Computed properties of Ta3MoW4 (Cmmm)

This crystal was derived from Ta3NbW4 (Cmmm; itself made from Ta by substitution) by replacing Nb by Mo.

How was it computed?
We optimised the atoms and lattice with plane-wave r2SCAN in our DFT code, keeping the symmetry. For comparison we relaxed it with PBEsol (our DFT code).

Computing times, on virtual CPUs of a shared AMD EPYC server
Method | k-points | One run
r2SCAN (our DFT code) | 7×7×8 | 66 s on 1 CPU
PBEsol (our DFT code) | 7×7×8 | 35 s on 1 CPU
OFR2 (VASP) | 7×7×8 | not given
r2SCAN+D3(BJ)-ATM (our DFT code) | 7×7×8 | 37 s on 1 CPU
HSE06 (our DFT code) | 6×6×7 | 44 s on 6 CPUs
HISS+SOC (our DFT code) | 6×6×7 | 2.3 min on 16 CPUs
One run is the wall time to compute the 8-atom cell from scratch, at fixed geometry with those k-points, plus any analysis of its bands, orbitals and charges, which differs between methods.

The resistivity is only the part that phonons cause in a perfect, ordered crystal, by the Boltzmann equation with harmonic phonons and no thermal expansion. In tests, half of 74 compounds measured 1.1 to 2 times r2SCAN's value, or 1.2 to 2.1 times PBEsol's, in part from their defects. A quarter measured more, carbides often several times as much, and a few about a third less than was computed. Spin-orbit coupling is left out, and can matter with Ta or W: in tests with Ta, W, Re, Ir and Pt, leaving it out put the resistivity 4 to 36% low. The mean over directions is the inverse of the mean conductivity, and is near a polycrystal's value.

Where are the atoms?
The crystal is orthorhombic (Cmmm). Its primitive cell in fractional coordinates:
a, b, c = 5.559, 5.559, 4.533 Å; α, β, γ = 90°, 90°, 109.48°
Mo 0.5 0.5 0.5
Ta 0.2486 0.7514 0
Ta 0.7514 0.2486 0
Ta 0 0 0.5
W 0.7459 0.7459 0
W 0 0.5 0.5
W 0.2541 0.2541 0
W 0.5 0 0.5

What is known of its stability?
At 0 K, r2SCAN finds no imaginary vibration in a supercell of 96 atoms.

What does the calculation predict?
Formation energy (eV/atom): r2SCAN gives −0.093, PBEsol gives −0.096
Volume per atom (Å³): r2SCAN gives 16.51, PBEsol gives 16.23
Resistivity from phonons at 300 K (mean over directions), in μΩ cm: r2SCAN gives 4.51, PBEsol gives 4.08
Bulk modulus (GPa): PBEsol gives 276

It has no band gap in r2SCAN, and the states at the Fermi level are mainly W d and Ta d. It has none in HSE06 or HISS+SOC either. The machine-learned potential PET-MAD-S 1.6 disagrees on the bulk modulus, giving 192 GPa.